Computed properties of MgTiO3 (R32)

MgTiO3 was modelled from MgGeO3 (R32; itself made from Ga2O3 by substitution) by replacing Ge by Ti.

PBEsol: plane-wave DFT (VASP), gave the structure
HSE06: hybrid DFT (VASP), at the PBEsol geometry
SevenNet-0: machine-learned potential, relaxed for itself
r2SCAN: meta-GGA DFT (GPAW), at the PBEsol geometry

Computing times, on virtual CPUs of a shared server
Method | k-points | One run
PBEsol (VASP) | 6×6×6 | not given
r2SCAN (GPAW) | 6×6×6 | 6.4 min on 6 CPUs
HSE06 (VASP) | 3×3×3 | not given
SevenNet-0 | n/a | under 1 s on 1 CPU
One run is the wall time to compute the 10-atom cell from scratch, at fixed geometry with those k-points, plus any analysis of its bands, orbitals and charges, which differs between methods.

A static permittivity above about 25 can be sensitive to the pseudopotential for Ti. Programs then differ by 10 to 40%, and two that agree can share an error.

{"space_group": "R32 (No. 155, hexagonal axes)", "abc_angstrom": [5.084, 5.084, 13.619], "angles": [90, 90, 120], "sites": [["O", "9d", 0, 0.6765, 0], ["O", "9e", 0, 0.2865, 0.5], ["Mg", "6c", 0, 0, 0.1068], ["Ti", "6c", 0, 0, 0.3988]]}

Mg has 6 O at 2.00 to 2.20 Å; Ti has 6 O at 1.94 to 2.01 Å.

Band gap (eV): PBEsol gives 2.76, HSE06 gives 4.35, r2SCAN gives 3.23
Formation energy (eV/atom): PBEsol gives −3.023, SevenNet-0 gives −2.955
Volume per atom (Å³): PBEsol gives 10.16, SevenNet-0 gives 10.48
Mean static permittivity: PBEsol gives 52.6
Bulk modulus (GPa): SevenNet-0 gives 162
Mean electronic permittivity: PBEsol gives 5.32

In PBEsol the gap is direct; the valence edge is mainly O p; the conduction edge is mainly Ti d.

A sample of this composition has been made, with a cell that fits R-3 (Sánchez-Zambrano et al., 2022).

At 0 K, PBEsol finds no imaginary vibration at the zone centre.